Relaxed structures: MoNi3Zn2

In MoNi3Zn2, every Mo atom was replaced by Cr or W. Each began in the structure of MoNi3Zn2, and the atoms and the lattice relaxed within its symmetry.

MoNi3Zn2 (P4/mmm), relaxed in PBEsol (our DFT code):
{"group": "P4/mmm", "cell": {"a": 2.638, "c": 10.248}, "sites": [["Mo", "1a", 0, 0, 0], ["Ni", "1d", 0.5, 0.5, 0.5], ["Ni", "2h", 0.5, 0.5, 0.177], ["Zn", "2g", 0, 0, 0.3399]]}

MoNi3Zn2 (P4/mmm), relaxed in rev-vdW-DF2 (VASP):
{"group": "P4/mmm", "cell": {"a": 2.66, "c": 10.352}, "sites": [["Mo", "1a", 0, 0, 0], ["Ni", "1d", 0.5, 0.5, 0.5], ["Ni", "2h", 0.5, 0.5, 0.1759], ["Zn", "2g", 0, 0, 0.3393]]}

MoNi3Zn2 (P4/mmm), relaxed in r2SCAN+rVV10 (our DFT code):
{"group": "P4/mmm", "cell": {"a": 2.644, "c": 10.194}, "sites": [["Mo", "1a", 0, 0, 0], ["Ni", "1d", 0.5, 0.5, 0.5], ["Ni", "2h", 0.5, 0.5, 0.1788], ["Zn", "2g", 0, 0, 0.3406]]}

MoNi3Zn2 (P4/mmm), relaxed in mBEEF (VASP):
{"group": "P4/mmm", "cell": {"a": 2.638, "c": 10.295}, "sites": [["Mo", "1a", 0, 0, 0], ["Ni", "1d", 0.5, 0.5, 0.5], ["Ni", "2h", 0.5, 0.5, 0.1762], ["Zn", "2g", 0, 0, 0.34]]}

MoNi3Zn2 (P4/mmm), relaxed in HSE06 (our DFT code):
{"group": "P4/mmm", "cell": {"a": 2.652, "c": 10.313}, "sites": [["Mo", "1a", 0, 0, 0], ["Ni", "1d", 0.5, 0.5, 0.5], ["Ni", "2h", 0.5, 0.5, 0.1756], ["Zn", "2g", 0, 0, 0.3394]]}

MoNi3Zn2 (P4/mmm), relaxed in AM05 (SIESTA):
{"group": "P4/mmm", "cell": {"a": 2.648, "c": 10.143}, "sites": [["Mo", "1a", 0, 0, 0], ["Ni", "1d", 0.5, 0.5, 0.5], ["Ni", "2h", 0.5, 0.5, 0.1774], ["Zn", "2g", 0, 0, 0.3401]]}

CrNi3Zn2 (P4/mmm), relaxed in PBEsol (our DFT code):
{"group": "P4/mmm", "cell": {"a": 2.54, "c": 10.416}, "sites": [["Cr", "1a", 0, 0, 0], ["Ni", "1d", 0.5, 0.5, 0.5], ["Ni", "2h", 0.5, 0.5, 0.1611], ["Zn", "2g", 0, 0, 0.333]]}

CrNi3Zn2 (P4/mmm), relaxed in rev-vdW-DF2 (VASP):
{"group": "P4/mmm", "cell": {"a": 2.562, "c": 10.506}, "sites": [["Cr", "1a", 0, 0, 0], ["Ni", "1d", 0.5, 0.5, 0.5], ["Ni", "2h", 0.5, 0.5, 0.1602], ["Zn", "2g", 0, 0, 0.3325]]}

CrNi3Zn2 (P4/mmm), relaxed in r2SCAN+rVV10 (our DFT code):
{"group": "P4/mmm", "cell": {"a": 2.539, "c": 10.396}, "sites": [["Cr", "1a", 0, 0, 0], ["Ni", "1d", 0.5, 0.5, 0.5], ["Ni", "2h", 0.5, 0.5, 0.162], ["Zn", "2g", 0, 0, 0.3333]]}

CrNi3Zn2 (P4/mmm), relaxed in mBEEF (VASP):
{"group": "P4/mmm", "cell": {"a": 2.53, "c": 10.487}, "sites": [["Cr", "1a", 0, 0, 0], ["Ni", "1d", 0.5, 0.5, 0.5], ["Ni", "2h", 0.5, 0.5, 0.1599], ["Zn", "2g", 0, 0, 0.3325]]}

CrNi3Zn2 (P4/mmm), relaxed in HSE06 (our DFT code):
{"group": "P4/mmm", "cell": {"a": 2.559, "c": 10.423}, "sites": [["Cr", "1a", 0, 0, 0], ["Ni", "1d", 0.5, 0.5, 0.5], ["Ni", "2h", 0.5, 0.5, 0.1609], ["Zn", "2g", 0, 0, 0.3331]]}

CrNi3Zn2 (P4/mmm), relaxed in AM05 (SIESTA):
{"group": "P4/mmm", "cell": {"a": 2.542, "c": 10.354}, "sites": [["Cr", "1a", 0, 0, 0], ["Ni", "1d", 0.5, 0.5, 0.5], ["Ni", "2h", 0.5, 0.5, 0.1607], ["Zn", "2g", 0, 0, 0.3323]]}

WNi3Zn2 (P4/mmm), relaxed in rev-vdW-DF2 (VASP):
{"group": "P4/mmm", "cell": {"a": 2.669, "c": 10.335}, "sites": [["Ni", "1d", 0.5, 0.5, 0.5], ["Ni", "2h", 0.5, 0.5, 0.1759], ["W", "1a", 0, 0, 0], ["Zn", "2g", 0, 0, 0.3397]]}

WNi3Zn2 (P4/mmm), relaxed in mBEEF (VASP):
{"group": "P4/mmm", "cell": {"a": 2.64, "c": 10.329}, "sites": [["Ni", "1d", 0.5, 0.5, 0.5], ["Ni", "2h", 0.5, 0.5, 0.1744], ["W", "1a", 0, 0, 0], ["Zn", "2g", 0, 0, 0.3401]]}

WNi3Zn2 (P4/mmm), relaxed in HSE06 (our DFT code):
{"group": "P4/mmm", "cell": {"a": 2.664, "c": 10.308}, "sites": [["Ni", "1d", 0.5, 0.5, 0.5], ["Ni", "2h", 0.5, 0.5, 0.1753], ["W", "1a", 0, 0, 0], ["Zn", "2g", 0, 0, 0.3399]]}

WNi3Zn2 (P4/mmm), relaxed in AM05 (SIESTA):
{"group": "P4/mmm", "cell": {"a": 2.664, "c": 10.093}, "sites": [["Ni", "1d", 0.5, 0.5, 0.5], ["Ni", "2h", 0.5, 0.5, 0.1779], ["W", "1a", 0, 0, 0], ["Zn", "2g", 0, 0, 0.3408]]}

CrNi3Zn2 (P4/mmm), held on the lattice of MoNi3Zn2, relaxed in r2SCAN (our DFT code):
{"group": "P4/mmm", "cell": {"a": 2.652, "c": 10.237}, "sites": [["Cr", "1a", 0, 0, 0], ["Ni", "1d", 0.5, 0.5, 0.5], ["Ni", "2h", 0.5, 0.5, 0.1609], ["Zn", "2g", 0, 0, 0.3332]]}

CrNi3Zn2 (P4/mmm), held on the lattice of MoNi3Zn2, relaxed in PBEsol (our DFT code):
{"group": "P4/mmm", "cell": {"a": 2.638, "c": 10.248}, "sites": [["Cr", "1a", 0, 0, 0], ["Ni", "1d", 0.5, 0.5, 0.5], ["Ni", "2h", 0.5, 0.5, 0.1603], ["Zn", "2g", 0, 0, 0.333]]}

CrNi3Zn2 (P4/mmm), held on the lattice of MoNi3Zn2, relaxed in rev-vdW-DF2 (VASP):
{"group": "P4/mmm", "cell": {"a": 2.66, "c": 10.352}, "sites": [["Cr", "1a", 0, 0, 0], ["Ni", "1d", 0.5, 0.5, 0.5], ["Ni", "2h", 0.5, 0.5, 0.159], ["Zn", "2g", 0, 0, 0.3323]]}

CrNi3Zn2 (P4/mmm), held on the lattice of MoNi3Zn2, relaxed in r2SCAN+rVV10 (our DFT code):
{"group": "P4/mmm", "cell": {"a": 2.644, "c": 10.194}, "sites": [["Cr", "1a", 0, 0, 0], ["Ni", "1d", 0.5, 0.5, 0.5], ["Ni", "2h", 0.5, 0.5, 0.1613], ["Zn", "2g", 0, 0, 0.3333]]}

CrNi3Zn2 (P4/mmm), held on the lattice of MoNi3Zn2, relaxed in mBEEF (VASP):
{"group": "P4/mmm", "cell": {"a": 2.639, "c": 10.297}, "sites": [["Cr", "1a", 0, 0, 0], ["Ni", "1d", 0.5, 0.5, 0.5], ["Ni", "2h", 0.5, 0.5, 0.1589], ["Zn", "2g", 0, 0, 0.333]]}

CrNi3Zn2 (P4/mmm), held on the lattice of MoNi3Zn2, relaxed in HSE06 (our DFT code):
{"group": "P4/mmm", "cell": {"a": 2.652, "c": 10.312}, "sites": [["Cr", "1a", 0, 0, 0], ["Ni", "1d", 0.5, 0.5, 0.5], ["Ni", "2h", 0.5, 0.5, 0.1594], ["Zn", "2g", 0, 0, 0.3328]]}

CrNi3Zn2 (P4/mmm), held on the lattice of MoNi3Zn2, relaxed in AM05 (SIESTA):
{"group": "P4/mmm", "cell": {"a": 2.648, "c": 10.144}, "sites": [["Cr", "1a", 0, 0, 0], ["Ni", "1d", 0.5, 0.5, 0.5], ["Ni", "2h", 0.5, 0.5, 0.1598], ["Zn", "2g", 0, 0, 0.3324]]}
